SnGe3STeSe2 (Amm2)

This crystal was derived from SnGe3STe3 (Pm; itself made from GeTe by substitution) by replacing 66.7% of the Te by Se in an ordered pattern, then rearranging the S and Se atoms into a pattern of space group Amm2.

Method
We optimised the atoms and lattice with plane-wave PBEsol in GPAW, keeping the symmetry. For comparison we relaxed it with the machine-learned potential PET-MAD-S 1.6.

Computing times, on virtual CPUs of a shared Intel Xeon server
Method | k-points | One run
PBEsol (GPAW) | 4×4×3 | 3.1 min on 4 CPUs
r2SCAN (VASP) | 4×4×3 | not given
mBEEF (VASP) | 4×4×3 | not given
HSE06 (VASP) | 2×2×2 | not given
PET-MAD-S 1.6 | n/a | under 1 s on 1 CPU
One run is the wall time to compute the 16-atom cell from scratch, at fixed geometry with those k-points, plus any analysis of its bands, orbitals and charges, which differs between methods.

A machine-learned potential finds that this structure, once disturbed, distorts and gains at least 21 meV per atom. The formation energy's elemental references include the S8 molecule. A review of the runs doubts the formation energy, as the cell's symmetry or starting geometry may have kept it from a lower structure.

Structure
The crystal is orthorhombic (Amm2). Its primitive cell in POSCAR format:
SnGe3STeSe2
1.0
-3.8446 0 -5.8926
4.3296 0 -5.5461
0 -7.9946 0
Se Ge Sn S Te
4 6 2 2 2
Direct
0.7754 0.2153 0
0.2759 0.7158 0
0.7664 0.7248 0.2589
0.7664 0.7248 0.7412
0.4964 0.4908 0.2413
0.0004 0.9948 0.2413
0.468 0.0232 0.5
0.9886 0.5027 0.5
0.4964 0.4908 0.7587
0.0004 0.9948 0.7587
0.4869 0.0043 0
0.0022 0.4891 0
0.268 0.2232 0.2628
0.268 0.2232 0.7372
0.7688 0.222 0.5
0.2693 0.7224 0.5

Sn has 2 S at 2.76 to 3.02 and 4 Se at 2.83 to 3.08 Å.

Properties
Formation energy (eV/atom): PBEsol gives −0.245, PET-MAD-S 1.6 gives −0.170
Volume per atom (Å³): PBEsol gives 23.40, PET-MAD-S 1.6 gives 25.09

It has no band gap in PBEsol.

Stability
At 0 K, PET-MAD-S 1.6 finds it unstable, with imaginary vibration at the zone centre (down to 120i cm⁻¹). In PBEsol another ordering, of space group Pm, lies 12 meV/atom lower.